Crystal record: Y2Cr2O3S3 (P-4m2)

This crystal was built from Y2Ni2O3S3 (P-4m2; itself made from LaAlO3 by substitution) by replacing Ni by Fe, then replacing Fe by Cr.

Structure relaxed by PBEsol in the program VASP. Relaxed separately: the machine-learned potential MACE-MPA-0.

Computing times, on virtual CPUs of a shared server
Method | k-points | One run
PBEsol (VASP) | 9×9×3 | 3.1 min on 4 CPUs
MACE-MPA-0 | n/a | under 1 s on 1 CPU
One run is the wall time to compute the 10-atom cell from scratch, at fixed geometry with those k-points, plus any analysis of its bands, orbitals and charges, which differs between methods.

A machine-learned potential finds that this structure, once disturbed, distorts and gains at least 101 meV per atom. The density of states is a broadened average over interpolated bands, and can be 20% or more from the value at the Fermi level itself. The formation energy's elemental references include the S8 molecule. The spins were started parallel, and another order may lie lower.

data_Y2Cr2O3S3
_symmetry_space_group_name_H-M 'P-4m2'
_symmetry_Int_Tables_number 115
_cell_length_a 3.691
_cell_length_b 3.691
_cell_length_c 11.561
_cell_angle_alpha 90
_cell_angle_beta 90
_cell_angle_gamma 90
loop_
_atom_site_label
_atom_site_fract_x
_atom_site_fract_y
_atom_site_fract_z
O1 0.5 0 0.1323
O2 0 0 0
S1 0 0.5 0.2871
S2 0 0 0.5
Cr1 0 0 0.1716
Y1 0.5 0.5 0
Y2 0.5 0.5 0.5

Method | Formation energy (eV/atom) | Spin moment per atom (μB) | Volume per atom (Å³) | Density of states at E_F (states/eV per atom)
PBEsol | −1.802 | 0.59 | 15.75 | 0.36
MACE-MPA-0 | n/a | n/a | 17.01 | n/a

It has no band gap in PBEsol, and the states at the Fermi level are mainly Cr d.

At 0 K, MACE-MPA-0 finds it unstable, with imaginary vibration at the zone centre (down to 154i cm⁻¹).